Relaxed structures: ScVO4

The crystal structure of ScVO4 was changed from I41/a to P2/c, Cmcm or I41/amd. The composition was held, and the atoms and the lattice relaxed within each structure's symmetry.

ScVO4 (P2/c), relaxed in LDA (ABINIT):
{"group": "P2/c", "cell": {"a": 4.713, "b": 5.082, "c": 4.896, "beta": 98.12}, "sites": [["O", "4g", 0.2465, 0.0882, 0.107], ["O", "4g", 0.2635, 0.4287, 0.4947], ["Sc", "2e", 0, 0.2465, 0.75], ["V", "2f", 0.5, 0.3055, 0.25]]}

ScVO4 (Cmcm), relaxed in LDA (ABINIT):
{"group": "Cmcm", "cell": {"a": 5.612, "b": 8.299, "c": 6.414}, "sites": [["O", "8f", 0, 0.2454, 0.5406], ["O", "8g", 0.2389, 0.0227, 0.25], ["Sc", "4a", 0, 0, 0], ["V", "4c", 0, 0.3615, 0.75]]}

ScVO4 (I41/amd), relaxed in LDA (ABINIT):
{"group": "I4_1/amd", "origin": 2, "cell": {"a": 6.699, "c": 6.012}, "sites": [["O", "16h", 0, 0.0562, 0.695], ["Sc", "4b", 0, 0.25, 0.375], ["V", "4a", 0, 0.25, 0.875]]}
